Relaxed structures: InGaAl2N4

Films of InGaAl2N4 with (100) faces were cut to different thicknesses. Each has the bulk's composition, and bare surfaces. The in-plane lattice was held at the bulk's, and all atoms relaxed.

The (100) surface of InGaAl2N4 (I-4), 4.6 Å film, relaxed in PBEsol:
16
Lattice="4.5638 0 0 0 9.0557 0 0 0 17.4074" pbc="T T F"
N 1.73 2.443 6.979
In 3.364 5.588 7.147
Ga 2.247 0.685 7.389
N 2.817 3.31 7.459
Al 0.024 2.604 7.771
N 4.056 0.848 7.886
N 1.811 8.016 8.007
Al 0.009 8.199 8.197
Al 2.273 3.672 9.211
N 0.47 3.488 9.4
N 2.79 5.376 9.521
Al 2.258 7.132 9.636
N 4.029 7.838 9.949
Ga 0.035 5.213 10.018
In 3.482 1.061 10.261
N 0.551 6.971 10.428

The (100) surface of InGaAl2N4 (I-4), 6.8 Å film, relaxed in PBEsol:
24
Lattice="4.5638 0 0 0 9.0557 0 0 0 19.6894" pbc="T T F"
N 1.73 1.824 6.842
N 2.833 2.785 6.884
In 0.316 6.477 7.223
Al 4.551 2.287 7.582
Al 2.31 4.364 7.706
Ga 2.155 0.265 7.822
N 0.901 3.597 8.638
N 3.696 0.971 8.679
N 3.283 5.674 8.674
N 1.208 7.924 8.741
In 2.282 2.324 9.845
Ga 0 4.729 9.845
Al 2.282 6.804 9.845
Al 0 8.892 9.845
N 3.356 7.924 10.948
N 0.868 0.971 11.011
N 1.281 5.674 11.015
N 3.663 3.597 11.051
Ga 2.408 0.265 11.867
Al 2.254 4.364 11.983
Al 0.013 2.287 12.108
In 4.248 6.477 12.466
N 2.834 1.824 12.847
N 1.731 2.785 12.806

The (100) surface of InGaAl2N4 (I-4), 9.1 Å film, relaxed in PBEsol:
32
Lattice="4.5638 0 0 0 9.0557 0 0 0 21.9713" pbc="T T F"
N 1.729 1.814 6.838
N 2.81 2.801 6.876
In 0.288 6.477 7.281
Al 4.542 2.296 7.549
Al 2.252 4.361 7.71
Ga 2.205 0.252 7.788
N 0.853 3.575 8.65
N 3.725 0.996 8.664
N 3.266 5.608 8.691
N 1.234 7.965 8.744
In 2.273 2.299 9.765
Al 2.302 6.797 9.795
Ga 4.464 4.607 9.915
Al 0.081 9 9.861
N 3.395 7.967 10.832
N 1.242 5.631 10.909
N 1.04 1.103 11.062
N 3.451 3.439 11.139
Ga 2.382 0.079 12.056
Al 2.201 4.472 12.11
Al 4.544 2.269 12.176
In 0.009 6.827 12.207
N 1.048 3.437 13.228
N 3.58 1.08 13.28
N 3.121 5.524 13.307
N 1.429 8.103 13.321
Ga 0.077 4.779 14.184
Al 0.03 8.889 14.261
Al 2.304 6.823 14.422
In 1.994 1.95 14.69
N 0.553 6.342 15.134
N 4.036 7.329 15.095

The (100) surface of InGaAl2N4 (I-4), 11.4 Å film, relaxed in PBEsol:
40
Lattice="4.5638 0 0 0 9.0557 0 0 0 24.2533" pbc="T T F"
N 1.73 1.816 6.823
N 2.818 2.797 6.865
In 0.306 6.46 7.256
Al 4.545 2.293 7.554
Al 2.269 4.347 7.715
Ga 2.184 0.267 7.798
N 3.71 1.005 8.675
N 0.875 3.556 8.662
N 3.288 5.61 8.677
N 1.209 7.962 8.727
In 2.278 2.292 9.815
Al 2.303 6.803 9.762
Ga 4.496 4.612 9.907
Al 0.048 8.988 9.861
N 3.341 7.972 10.834
N 1.284 5.645 10.893
N 1.028 1.053 11.066
N 3.478 3.476 11.142
Al 0 2.259 12.127
Al 2.282 4.566 12.127
In 0 6.811 12.127
Ga 2.282 9.043 12.127
N 1.086 3.476 13.111
N 3.536 1.053 13.188
N 3.279 5.645 13.36
N 1.222 7.972 13.419
Ga 0.068 4.612 14.347
In 2.286 2.292 14.438
Al 4.516 8.988 14.393
Al 2.261 6.803 14.491
N 3.355 7.962 15.526
N 0.854 1.005 15.579
N 3.688 3.556 15.591
N 1.276 5.61 15.576
Ga 2.38 0.267 16.455
Al 2.295 4.347 16.538
Al 0.018 2.293 16.699
In 4.258 6.46 16.997
N 2.833 1.816 17.43
N 1.746 2.797 17.388
